Crystal record: Ti2CrC2N (I4mm)

Ti2CrC2N was derived from Ti2VC2N (I4mm; itself made from TiC by substitution) by replacing V by Cr.

Method
The geometry is from PBEsol (VASP, 520 eV cutoff) under symmetry constraints. Single-point runs followed with SCAN (VASP). Values from the machine-learned potential PET-OMat-S follow a separate relaxation.

Computing times, on virtual CPUs of a shared server
Method | k-points | One run
PBEsol (VASP) | 13×13×13 | 4.8 min on 2 CPUs
SCAN (VASP) | 13×13×13 | 14 min on 6 CPUs
PET-OMat-S | n/a | under 1 s on 1 CPU
One run is the wall time to compute the 6-atom cell from scratch, at fixed geometry with those k-points, plus any analysis of its bands, orbitals and charges, which differs between methods.

A machine-learned potential finds that this structure, once disturbed, distorts and gains at least 6 meV per atom. The density of states is a broadened average over interpolated bands, and can be 20% or more from the value at the Fermi level itself. The formation energy's elemental references include diamond-cubic C. Bulk Ti2CrC2N was computed with parallel spins. At its relaxed geometry under PBEsol, the lower of two antiparallel starts ends about 20 meV per magnetic atom higher, and no other order was tried.

Structure
The crystal is tetragonal, I4mm (No. 107), with a = 2.957 Å, c = 12.605 Å. Its sites are C 2a (0, 0, 0.1692), 2a (0, 0, 0.8336); N 2a (0, 0, 0.4980); Ti 2a (0, 0, 0.9997), 2a (0, 0, 0.6685); Cr 2a (0, 0, 0.3309).

Properties
Property | PBEsol | PET-OMat-S | SCAN
Formation energy (eV/atom) | −0.899 | −0.811 | n/a
Spin moment per atom (μB) | 0.21 | n/a | 0.36
Volume per atom (Å³) | 9.19 | 9.56 | n/a
Bulk modulus (GPa) | n/a | 247 | n/a
Density of states at E_F (states/eV per atom) | 0.55 | n/a | 0.30

It has no band gap in PBEsol, and the states at the Fermi level are mainly Cr d and Ti d.

Stability
At 0 K, PET-OMat-S finds it unstable, with imaginary vibration in a supercell of 24 atoms (down to 106i cm⁻¹).